Relaxed structures: NbCoSn

In strained NbCoSn, one Co atom in 8 was replaced by Fe, Ni or Pt. All runs used one cell of 24 atoms, in which the atoms and the lattice normal to the strained plane relaxed.

Fe substituting for Co in NbCoSn (I-4m2), under -1.5% of biaxial strain in the (001) plane, 1 in 8, spin-polarized, relaxed in PBEsol (VASP):
{"group": "I-4m2", "cell": {"a": 8.206, "c": 11.928}, "sites": [["Co", "2b", 0, 0, 0.5], ["Co", "4f", 0, 0.5, 0.5008], ["Co", "8h", 0.2496, 0.2504, 0.75], ["Fe", "2a", 0, 0, 0], ["Nb", "8i", 0, 0.2491, 0.1241], ["Nb", "8i", 0, 0.2505, 0.6252], ["Sn", "8i", 0, 0.2497, 0.8748], ["Sn", "8i", 0, 0.2502, 0.3749]]}

Ni substituting for Co in NbCoSn (I-4m2), under -1.5% of biaxial strain in the (001) plane, 1 in 8, relaxed in PBEsol (VASP):
{"group": "I-4m2", "cell": {"a": 8.206, "c": 11.921}, "sites": [["Co", "2b", 0, 0, 0.5], ["Co", "4f", 0, 0.5, 0.0007], ["Co", "8h", 0.2493, 0.2507, 0.25], ["Nb", "8i", 0, 0.2502, 0.625], ["Nb", "8i", 0, 0.2534, 0.1269], ["Ni", "2a", 0, 0, 0], ["Sn", "8i", 0, 0.2484, 0.3759], ["Sn", "8i", 0, 0.2497, 0.8751]]}

Pt substituting for Co in NbCoSn (I-4m2), under -1.5% of biaxial strain in the (001) plane, 1 in 8, spin-polarized, relaxed in PBEsol (VASP):
{"group": "I-4m2", "cell": {"a": 8.206, "c": 12.071}, "sites": [["Co", "2b", 0, 0, 0.5], ["Co", "4f", 0, 0.5, 0.0016], ["Co", "8h", 0.2478, 0.2522, 0.25], ["Nb", "8i", 0, 0.2488, 0.6241], ["Nb", "8i", 0, 0.2587, 0.1303], ["Pt", "2a", 0, 0, 0], ["Sn", "8i", 0, 0.2477, 0.3763], ["Sn", "8i", 0, 0.2579, 0.8699]]}
